Tetragonal LiSr2NS from first principles

LiSr2NS was derived from LiSr2NTe (P4/mmm) by replacing Te by S.

Structure relaxed by r2SCAN in the program VASP. Also run on that structure: the hybrid HSE06 (VASP). Relaxed separately: PBEsol (Quantum ESPRESSO).

Computing times, on virtual CPUs of a shared Intel Xeon server
Method | k-points | One run
r2SCAN (VASP) | 5×5×6 | not given
PBEsol (Quantum ESPRESSO) | 5×5×6 | 1.8 min on 1 CPU
r2SCAN-L (VASP) | 5×5×6 | not given
TPSS (VASP) | 5×5×6 | not given
MN12-SX (VASP) | 3×3×4 | not given
HSE06 (VASP) | 3×3×4 | not given
RPA@r2SCAN (VASP) | n/a | not given
One run is the wall time to compute the 5-atom cell from scratch, at fixed geometry with those k-points, plus any analysis of its bands, orbitals and charges, which differs between methods. Semilocal runs correct the energies, forces and stresses of HSE06 (VASP) for a coarse k-mesh, and a single run's time leaves them out. The RPA's time for a cell covers about twenty starts of its program, on the primitive cell and several k-meshes, which count as one run.

The formation energy's elemental references include the S8 molecule. The HSE06 k-mesh is coarse, which can put its gap about 0.05 eV off.

The crystal is tetragonal (P4/mmm). Its primitive cell in JSON:
{"lattice_angstrom": [[5.1281, 0.0, 0.0], [0.0, 5.1281, 0.0], [0.0, 0.0, 3.9482]], "species": ["Li", "N", "Sr", "Sr", "S"], "fractional": [[0.0, 0.0, 0.0], [0.0, 0.0, 0.5], [0.0, 0.5, 0.5], [0.5, 0.0, 0.5], [0.5, 0.5, 0.0]]}

Sr has 2 N at 2.56 and 4 S at 3.24 Å.

Property | r2SCAN | HSE06 | PBEsol
Band gap (eV) | 0.59 | 1.20 | 0.17
Formation energy (eV/atom) | −1.313 | n/a | −1.186
Volume per atom (Å³) | 20.77 | n/a | 20.11
Bulk modulus (GPa) | n/a | n/a | 57
Harmonic-mean electron mass (m_e) | 0.301 | 0.306 | n/a
Harmonic-mean hole mass (m_e) | 0.75 | 0.73 | n/a

In r2SCAN the gap is indirect; the valence edge is mainly N p; the conduction edge is mainly Sr d.

At 0 K, r2SCAN finds no imaginary vibration at the zone centre, though the machine-learned potential SevenNet-l3i5 finds it unstable, with imaginary vibration in a supercell of 80 atoms (down to 44i cm⁻¹). The RPA's numerical error is about 5 meV per atom in a crystal with a clear gap and 15 in one without, or at times three times that, so it doesn't resolve smaller differences. In RPA@r2SCAN (VASP), at the r2SCAN geometry, this crystal's formation energy from the elements is −1.308 eV/atom.